Relaxed structures: WS2

A uniaxial stress strained a sheet of WS2 along a shortest lattice vector. Positive strain is tensile. The atoms and the rest of the lattice relaxed, so that the only stress is the imposed one.

A sheet of WS2, -0.5% uniaxial strain along a shortest lattice vector, relaxed in r2SCAN (GPAW):
3
Lattice="3.1658 0 0 -1.5829 2.7584 0 0 0 16.1453" pbc="T T F"
S 0 1.839 6.512
W 1.583 0.918 8.073
S 0 1.839 9.634

A sheet of WS2, +0.5% uniaxial strain along a shortest lattice vector, relaxed in r2SCAN (GPAW):
3
Lattice="3.1976 0 0 -1.5988 2.752 0 0 0 16.1453" pbc="T T F"
S 0 1.834 6.516
W 1.599 0.919 8.073
S 0 1.834 9.63

A sheet of WS2, +1% uniaxial strain along a shortest lattice vector, relaxed in r2SCAN (GPAW):
3
Lattice="3.2135 0 0 -1.6067 2.7487 0 0 0 16.1453" pbc="T T F"
S 0 1.831 6.518
W 1.607 0.919 8.073
S 0 1.831 9.628

A sheet of WS2, +1% uniaxial strain along a shortest lattice vector, other dimensions held, relaxed in r2SCAN (GPAW):
3
Lattice="3.2135 0 0 -1.6067 2.7554 0 0 0 16.1453" pbc="T T F"
S 0 1.836 6.519
W 1.607 0.92 8.073
S 0 1.836 9.626
